Crystal record: ErMnBC (P41)

The starting structure is that of LaRhC2 (P41), with La replaced by Er, Rh replaced by Mn, and the C on one of its sites replaced by B.

Method
VASP relaxed the atoms and the lattice in PBE, with PBE PAW potentials (B, C, Mn_pv, Er_3), a 520 eV cutoff, Gaussian smearing of 0.1 eV and 7×7×2 k-points along the computed cell's own vectors. The spins are collinear and spin–orbit coupling is left out, so no moment has an orbital part. An atom's moment is the part within a sphere round it, so the atoms' moments needn't add up to the cell's. In a test, such moments on V to Ni lay typically 0.2 to 0.4 μB from measured ordered moments. In a test, a search of spin orders like the one below ended with antiparallel spins for three in four known antiferromagnets, and with parallel ones for seven in eight ferromagnets.

Computing times, on virtual CPUs of a shared Intel Xeon server
Method | k-points | Work | Runs | Total CPU time
PBE (VASP) | 7×7×2 | 1 cell of 16 atoms, relaxed | 5 | 2.2 h
A total includes any relaxation, mostly from another method's geometry, and further runs for band edges, spin states, other properties or references, whose cells and meshes can differ.

The 4f electrons of Er are frozen in the core, as in Er³⁺, so no computed moment includes theirs. By Hund's rules the free ion has 9 μB, from spin and orbit together, and a crystal's field can lower that. The PBE formation energy is against the pure elements, each relaxed by the same method, and has no fitted corrections. In a test on known compounds, such values lay typically 0.05 eV per atom from measured enthalpies, and over 0.18 in one case of ten. It doesn't show whether the crystal is stable against other compounds.

Structure
The crystal is tetragonal (P41). Its 16-atom cell in extended XYZ format, in Å:
16
Lattice="3.7727 0 0 0 3.7727 0 0 0 14.6858" pbc="T T T"
B 2.476 1.468 8.664
B 2.304 2.476 12.335
B 1.468 1.297 4.992
B 1.297 2.304 1.321
C 3.384 1.481 7.43
C 2.292 3.384 11.101
C 1.481 0.389 3.758
C 0.389 2.292 0.087
Mn 2.35 2.313 14.297
Mn 1.46 2.35 3.283
Mn 2.313 1.422 10.626
Mn 1.422 1.46 6.954
Er 3.351 3.331 5.497
Er 0.442 3.351 9.168
Er 3.331 0.422 1.826
Er 0.422 0.442 12.84

Spin moments in μB, without the 4f electrons of Er, in the same order of atoms:
PBE: −0.05 −0.05 −0.05 −0.05 −0.02 −0.02 −0.02 −0.02 1.68 1.68 1.68 1.68 −0.06 −0.06 −0.06 −0.06

Results
Net spin moment of the 16-atom cell, without the 4f electrons of Er: PBE gives 6.27 μB
Formation energy: PBE gives −0.219 eV/atom
Volume: PBE gives 13.06 Å³ per atom

In PBE the state given has parallel spins, and no gap or one of under 0.1 eV. Its spins started with sizes of 4 μB on Mn. The crystal was first relaxed from a start with parallel spins, and two other patterns of signs were then tried at that geometry. The first state is the one given. The nearest other had antiparallel spins that don't cancel, with a net moment of 3.12 μB for this cell, and lay 21 meV per atom of Mn above it. An order that wasn't tried may lie lower. The relaxation kept the symmetry of the atoms and their starting spins. Any distortions of under 0.02 Å were then averaged out.